Ge5S4Se (R-3m)

Ge5S4Se was derived from Pb5S4Se (R-3m; itself made from PbS by substitution) by replacing Pb by Ge.

Structure relaxed by r2SCAN in a DFT program. Relaxed separately: the hybrid HISS+SOC, PBEsol and the machine-learned potential PET-OMAD-S.

Computing times, on virtual CPUs of a shared AMD EPYC server
Method | k-points | One run
r2SCAN | 9×9×9 | 1.9 min on 2 CPUs
PBEsol | 9×9×9 | 95 s on 1 CPU
r2SCAN+rVV10 | 9×9×9 | 1.7 min on 1 CPU
HSE06 | 4×4×4 | 68 s on 2 CPUs
HISS+SOC | 4×4×4 | 1.9 min on 16 CPUs
PET-OMAD-S | n/a | under 1 s on 1 CPU
One run is the wall time to compute the 10-atom cell from scratch, at fixed geometry with those k-points, plus any analysis of its bands, orbitals and charges, which differs between methods. Semilocal runs correct the energies, forces and stresses of HSE06 and HISS+SOC for a coarse k-mesh, and a single run's time leaves them out.

A machine-learned potential finds that this structure, once disturbed, distorts and gains at least 38 meV per atom. The formation energy's elemental references include the S8 molecule. HISS is a doubly range-separated hybrid on PBE, with exact exchange only at middle range.

The crystal is trigonal, R-3m (No. 166, hexagonal axes), with a = 3.848 Å, c = 47.101 Å. Its sites are S 6c (0, 0, 0.0984), 6c (0, 0, 0.3005); Se 3b (0, 0, 1/2); Ge 6c (0, 0, 0.2022), 6c (0, 0, 0.3989), 3a (0, 0, 0).

Property | Method and value
Band gap (eV) | r2SCAN gives 0.00, HISS+SOC gives 0.31, PBEsol gives 0.00
Formation energy (eV/atom) | r2SCAN gives −0.150, PBEsol gives −0.275, PET-OMAD-S gives −0.269
Volume per atom (Å³) | r2SCAN gives 20.13, HISS+SOC gives 20.22, PBEsol gives 19.49, PET-OMAD-S gives 19.50
Bulk modulus (GPa) | PBEsol gives 71, PET-OMAD-S gives 70
Shear modulus (GPa) | PBEsol gives 53, PET-OMAD-S gives 36
Debye temperature from elasticity (K) | PBEsol gives 402, PET-OMAD-S gives 338
Highest TO phonon at Γ (cm⁻¹) | r2SCAN gives 250, PBEsol gives 251, PET-OMAD-S gives 251

It has no band gap in r2SCAN.

The polar vibrations of monochalcogenides of Ge, Sn or Pb are sensitive to the pseudopotential, the basis and, with a narrow gap or none, the k-mesh. Under one functional, two programs can differ on them by tens of cm⁻¹, and even on whether the cell is stable, so a difference between methods needn't come from the functional. At 0 K, r2SCAN finds it unstable, with imaginary vibration at the zone centre (down to 144i cm⁻¹).